Relaxed structures: Ir2Pt2Cu3

In Ir2Pt2Cu3, a fraction x of the Cu atoms was replaced by Ni. Every composition used one cell of 14 atoms with 6 of these sites, and the atoms and the lattice relaxed.

Ir2Pt2Cu3 (P-1), relaxed in r2SCAN:
{"group": "P-1", "cell": {"a": 2.708, "b": 5.911, "c": 6.594, "alpha": 68.27, "beta": 90.0, "gamma": 76.76}, "sites": [["Cu", "1f", 0.5, 0, 0.5], ["Cu", "2i", 0.0676, 0.8643, 0.2074], ["Ir", "2i", 0.3572, 0.2857, 0.073], ["Pt", "2i", 0.2113, 0.5774, 0.6378]]}

Ir2Pt2Cu3 (P-1), relaxed in PBEsol:
{"group": "P-1", "cell": {"a": 2.696, "b": 5.872, "c": 6.556, "alpha": 68.56, "beta": 89.99, "gamma": 76.74}, "sites": [["Cu", "1f", 0.5, 0, 0.5], ["Cu", "2i", 0.0678, 0.8638, 0.2097], ["Ir", "2i", 0.3578, 0.2846, 0.0717], ["Pt", "2i", 0.2118, 0.5766, 0.6391]]}

Ir2Pt2Cu3 (P-1), relaxed in r2SCAN+rVV10:
{"group": "P-1", "cell": {"a": 2.7, "b": 5.878, "c": 6.567, "alpha": 68.41, "beta": 89.99, "gamma": 76.73}, "sites": [["Cu", "1f", 0.5, 0, 0.5], ["Cu", "2i", 0.0678, 0.8638, 0.2087], ["Ir", "2i", 0.3577, 0.2847, 0.0723], ["Pt", "2i", 0.2113, 0.5775, 0.6381]]}

Ir4Pt4Cu5Ni (P1), relaxed in PBEsol:
14
Lattice="-5.3881 0.0001 0.0004 -1.3469 -5.6771 -0.0304 1.3467 -3.2878 6.0581" pbc="T T T"
Ir -5.391 -3.905 0.393
Ir -2.692 -3.907 0.402
Cu -4.046 -5.951 1.254
Cu -1.344 -5.943 1.258
Pt -4.042 -2.429 2.179
Pt -1.347 -2.413 2.166
Cu -2.696 -4.483 3.022
Cu 0.001 -4.482 3.018
Pt -4.041 -6.562 3.848
Pt -1.345 -6.557 3.856
Ni -4.041 -3.008 4.804
Cu -1.347 -3.021 4.764
Ir -2.707 -5.05 5.625
Ir 0.012 -5.044 5.609

Ir4Pt4Cu3Ni3 (P1), relaxed in PBEsol:
14
Lattice="-5.379 -0.0008 0.0025 -1.3456 -5.6451 -0.0266 1.3415 -3.2723 6.0305" pbc="T T T"
Ir -5.373 -3.91 0.413
Ir -2.704 -3.915 0.406
Ni -4.047 -5.929 1.235
Cu -1.342 -5.907 1.277
Pt -1.34 -2.405 2.148
Pt -4.038 -2.419 2.174
Ni -5.369 -4.456 3.004
Cu -2.692 -4.461 3.007
Pt -4.039 -6.504 3.837
Pt -1.337 -6.507 3.851
Cu -1.356 -3.006 4.725
Ni -4.036 -2.996 4.775
Ir -2.702 -5.016 5.62
Ir 0.004 -4.998 5.575

Ir4Pt4Cu3Ni3 (P1), relaxed in r2SCAN+rVV10:
14
Lattice="-5.3906 -0.0008 0.0033 -1.3485 -5.6377 -0.0311 1.3435 -3.2631 6.0374" pbc="T T T"
Ir -5.384 -3.908 0.414
Ir -2.71 -3.914 0.406
Ni -4.054 -5.926 1.226
Cu -1.345 -5.901 1.274
Pt -4.048 -2.419 2.18
Pt -1.343 -2.401 2.151
Cu -2.697 -4.453 3.01
Ni -5.386 -4.448 3.005
Pt -4.05 -6.49 3.835
Pt -1.339 -6.493 3.849
Cu -1.362 -2.994 4.731
Ni -4.042 -2.982 4.788
Ir -2.71 -5.002 5.626
Ir 0.005 -4.981 5.573

Ir4Pt4CuNi5 (P-1), spin-polarized, relaxed in PBEsol:
{"group": "P-1", "cell": {"a": 5.365, "b": 5.797, "c": 6.94, "alpha": 113.99, "beta": 101.12, "gamma": 103.4}, "sites": [["Cu", "1h", 0.5, 0.5, 0.5], ["Ir", "2i", 0.1461, 0.656, 0.9277], ["Ir", "2i", 0.3529, 0.3432, 0.0682], ["Ni", "1g", 0, 0.5, 0.5], ["Ni", "2i", 0.0702, 0.0732, 0.2087], ["Ni", "2i", 0.4293, 0.9279, 0.7907], ["Pt", "2i", 0.214, 0.2198, 0.64], ["Pt", "2i", 0.284, 0.7808, 0.3588]]}

Ir2Pt2Ni3 (C2/m), spin-polarized, relaxed in r2SCAN:
{"group": "C2/m", "cell": {"a": 11.461, "b": 2.684, "c": 6.526, "beta": 112.58}, "sites": [["Ir", "4i", 0.1379, 0.5, 0.9289], ["Ni", "2d", 0, 0.5, 0.5], ["Ni", "4i", 0.0685, 0, 0.2053], ["Pt", "4i", 0.207, 0, 0.6353]]}

Ir2Pt2Ni3 (started in C2/m), spin-polarized, relaxed in PBEsol:
{"group": "P-1", "cell": {"a": 2.679, "b": 5.793, "c": 6.46, "alpha": 68.56, "beta": 89.98, "gamma": 76.64}, "sites": [["Ir", "2i", 0.3635, 0.2729, 0.071], ["Ni", "1f", 0.5, 0, 0.5], ["Ni", "2i", 0.0685, 0.8626, 0.2099], ["Pt", "2i", 0.2096, 0.5809, 0.6398]]}
